Relaxed structures: La3In

The outermost plane of In on both faces of a (111) film of La3In was replaced by Mg, Al or Sn. The film has 12 atoms in its cell. They relaxed, at the in-plane lattice that an earlier step gave it.

A (111) film of La3In, about 9 Å thick, relaxed in PBE (Quantum ESPRESSO):
12
Lattice="7.1785 0 0 -3.5892 6.2167 0 0 0 18.8677" pbc="T T F"
La 0 2.179 6.515
La -1.702 5.127 6.515
La 1.702 5.127 6.515
In 3.589 2.072 6.644
La 1.795 1.036 9.434
La 5.384 1.036 9.434
In 0 4.144 9.434
La 3.589 4.144 9.434
In 0 0 12.224
La -1.702 3.162 12.353
La 1.702 3.162 12.353
La 0 6.11 12.353

A (111) film of La3In, about 9 Å thick, with Mg for the outermost In, relaxed in PBE (Quantum ESPRESSO):
12
Lattice="7.1785 0 0 -3.5892 6.2167 0 0 0 18.8421" pbc="T T F"
La 0 2.156 6.541
La -1.722 5.139 6.541
La 1.722 5.139 6.541
Mg 3.589 2.072 6.622
La 1.795 1.036 9.421
La 5.384 1.036 9.421
In 0 4.144 9.421
La 3.589 4.144 9.421
Mg 0 0 12.22
La -1.722 3.15 12.301
La 1.722 3.15 12.301
La 0 6.133 12.301

A (111) film of La3In, about 9 Å thick, with Al for the outermost In, relaxed in PBE (Quantum ESPRESSO):
12
Lattice="7.1785 0 0 -3.5892 6.2167 0 0 0 18.8421" pbc="T T F"
La 0 2.181 6.521
La -1.7 5.126 6.521
La 1.7 5.126 6.521
Al 3.589 2.072 6.802
La 1.795 1.036 9.421
La 5.384 1.036 9.421
In 0 4.144 9.421
La 3.589 4.144 9.421
Al 0 0 12.041
La -1.7 3.163 12.321
La 1.7 3.163 12.321
La 0 6.108 12.321

A (111) film of La3In, about 9 Å thick, with Sn for the outermost In, relaxed in PBE (Quantum ESPRESSO):
12
Lattice="7.1785 0 0 -3.5892 6.2167 0 0 0 18.8421" pbc="T T F"
La 0 2.186 6.478
La -1.696 5.124 6.478
La 1.696 5.124 6.478
Sn 3.589 2.072 6.651
La 1.795 1.036 9.421
La 5.384 1.036 9.421
In 0 4.144 9.421
La 3.589 4.144 9.421
Sn 0 0 12.191
La -1.696 3.165 12.365
La 1.696 3.165 12.365
La 0 6.103 12.365
